Relaxed structures: CaB6

A uniaxial stress strained CaB6 along [001]. Positive strain is tensile. The atoms and the rest of the lattice relaxed, so that the only stress is the imposed one.

CaB6 (Pm-3m), relaxed in r2SCAN+D3(BJ) (VASP):
{"group": "Pm-3m", "cell": {"a": 4.124}, "sites": [["B", "6f", 0.2017, 0.5, 0.5], ["Ca", "1a", 0, 0, 0]]}

CaB6 (Pm-3m), -0.75% uniaxial strain along [001], relaxed in r2SCAN (VASP):
{"group": "P4/mmm", "cell": {"a": 4.14, "c": 4.109}, "sites": [["B", "2h", 0.5, 0.5, 0.2015], ["B", "4o", 0.2018, 0.5, 0.5], ["Ca", "1a", 0, 0, 0]]}

CaB6 (Pm-3m), -0.75% uniaxial strain along [001], relaxed in PBE (GPAW):
{"group": "P4/mmm", "cell": {"a": 4.149, "c": 4.116}, "sites": [["B", "2h", 0.5, 0.5, 0.2013], ["B", "4o", 0.2016, 0.5, 0.5], ["Ca", "1a", 0, 0, 0]]}

CaB6 (Pm-3m), -0.75% uniaxial strain along [001], relaxed in AM05 (Quantum ESPRESSO):
{"group": "P4/mmm", "cell": {"a": 4.124, "c": 4.093}, "sites": [["B", "2h", 0.5, 0.5, 0.2012], ["B", "4o", 0.2014, 0.5, 0.5], ["Ca", "1a", 0, 0, 0]]}

CaB6 (Pm-3m), -0.75% uniaxial strain along [001], relaxed in r2SCAN+D3(BJ) (VASP):
{"group": "P4/mmm", "cell": {"a": 4.125, "c": 4.093}, "sites": [["B", "2h", 0.5, 0.5, 0.2012], ["B", "4o", 0.2015, 0.5, 0.5], ["Ca", "1a", 0, 0, 0]]}

CaB6 (Pm-3m), -0.75% uniaxial strain along [001], relaxed in LDA (CP2K):
{"group": "P4/mmm", "cell": {"a": 4.091, "c": 4.06}, "sites": [["B", "2h", 0.5, 0.5, 0.2015], ["B", "4o", 0.2017, 0.5, 0.5], ["Ca", "1a", 0, 0, 0]]}

CaB6 (Pm-3m), -1.5% uniaxial strain along [001], relaxed in r2SCAN (VASP):
{"group": "P4/mmm", "cell": {"a": 4.14, "c": 4.077}, "sites": [["B", "2h", 0.5, 0.5, 0.2011], ["B", "4o", 0.2017, 0.5, 0.5], ["Ca", "1a", 0, 0, 0]]}

CaB6 (Pm-3m), -1.5% uniaxial strain along [001], relaxed in PBE (GPAW):
{"group": "P4/mmm", "cell": {"a": 4.15, "c": 4.085}, "sites": [["B", "2h", 0.5, 0.5, 0.2011], ["B", "4o", 0.2016, 0.5, 0.5], ["Ca", "1a", 0, 0, 0]]}

CaB6 (Pm-3m), -1.5% uniaxial strain along [001], relaxed in AM05 (Quantum ESPRESSO):
{"group": "P4/mmm", "cell": {"a": 4.125, "c": 4.062}, "sites": [["B", "2h", 0.5, 0.5, 0.2009], ["B", "4o", 0.2013, 0.5, 0.5], ["Ca", "1a", 0, 0, 0]]}

CaB6 (Pm-3m), -1.5% uniaxial strain along [001], relaxed in r2SCAN+D3(BJ) (VASP):
{"group": "P4/mmm", "cell": {"a": 4.125, "c": 4.063}, "sites": [["B", "2h", 0.5, 0.5, 0.201], ["B", "4o", 0.2015, 0.5, 0.5], ["Ca", "1a", 0, 0, 0]]}

CaB6 (Pm-3m), -1.5% uniaxial strain along [001], relaxed in LDA (CP2K):
{"group": "P4/mmm", "cell": {"a": 4.092, "c": 4.03}, "sites": [["B", "2h", 0.5, 0.5, 0.2013], ["B", "4o", 0.2017, 0.5, 0.5], ["Ca", "1a", 0, 0, 0]]}

CaB6 (Pm-3m), -2.25% uniaxial strain along [001], relaxed in r2SCAN (VASP):
{"group": "P4/mmm", "cell": {"a": 4.141, "c": 4.046}, "sites": [["B", "2h", 0.5, 0.5, 0.2009], ["B", "4o", 0.2016, 0.5, 0.5], ["Ca", "1a", 0, 0, 0]]}

CaB6 (Pm-3m), -2.25% uniaxial strain along [001], relaxed in PBE (GPAW):
{"group": "P4/mmm", "cell": {"a": 4.151, "c": 4.054}, "sites": [["B", "2h", 0.5, 0.5, 0.2009], ["B", "4o", 0.2015, 0.5, 0.5], ["Ca", "1a", 0, 0, 0]]}

CaB6 (Pm-3m), -2.25% uniaxial strain along [001], relaxed in AM05 (Quantum ESPRESSO):
{"group": "P4/mmm", "cell": {"a": 4.126, "c": 4.031}, "sites": [["B", "2h", 0.5, 0.5, 0.2008], ["B", "4o", 0.2012, 0.5, 0.5], ["Ca", "1a", 0, 0, 0]]}

CaB6 (Pm-3m), -2.25% uniaxial strain along [001], relaxed in r2SCAN+D3(BJ) (VASP):
{"group": "P4/mmm", "cell": {"a": 4.126, "c": 4.032}, "sites": [["B", "2h", 0.5, 0.5, 0.2008], ["B", "4o", 0.2014, 0.5, 0.5], ["Ca", "1a", 0, 0, 0]]}

CaB6 (Pm-3m), -2.25% uniaxial strain along [001], relaxed in LDA (CP2K):
{"group": "P4/mmm", "cell": {"a": 4.093, "c": 3.999}, "sites": [["B", "2h", 0.5, 0.5, 0.2011], ["B", "4o", 0.2016, 0.5, 0.5], ["Ca", "1a", 0, 0, 0]]}

CaB6 (Pm-3m), -2.25% uniaxial strain along [001], other dimensions held, relaxed in r2SCAN (VASP):
{"group": "P4/mmm", "cell": {"a": 4.14, "c": 4.046}, "sites": [["B", "2h", 0.5, 0.5, 0.2009], ["B", "4o", 0.2016, 0.5, 0.5], ["Ca", "1a", 0, 0, 0]]}

CaB6 (Pm-3m), -2.25% uniaxial strain along [001], other dimensions held, relaxed in PBE (GPAW):
{"group": "P4/mmm", "cell": {"a": 4.148, "c": 4.054}, "sites": [["B", "2h", 0.5, 0.5, 0.2009], ["B", "4o", 0.2015, 0.5, 0.5], ["Ca", "1a", 0, 0, 0]]}

CaB6 (Pm-3m), -2.25% uniaxial strain along [001], other dimensions held, relaxed in AM05 (Quantum ESPRESSO):
{"group": "P4/mmm", "cell": {"a": 4.124, "c": 4.031}, "sites": [["B", "2h", 0.5, 0.5, 0.2007], ["B", "4o", 0.2012, 0.5, 0.5], ["Ca", "1a", 0, 0, 0]]}

CaB6 (Pm-3m), -2.25% uniaxial strain along [001], other dimensions held, relaxed in r2SCAN+D3(BJ) (VASP):
{"group": "P4/mmm", "cell": {"a": 4.124, "c": 4.032}, "sites": [["B", "2h", 0.5, 0.5, 0.2007], ["B", "4o", 0.2014, 0.5, 0.5], ["Ca", "1a", 0, 0, 0]]}

CaB6 (Pm-3m), -2.25% uniaxial strain along [001], other dimensions held, relaxed in LDA (CP2K):
{"group": "P4/mmm", "cell": {"a": 4.091, "c": 3.999}, "sites": [["B", "2h", 0.5, 0.5, 0.2011], ["B", "4o", 0.2016, 0.5, 0.5], ["Ca", "1a", 0, 0, 0]]}
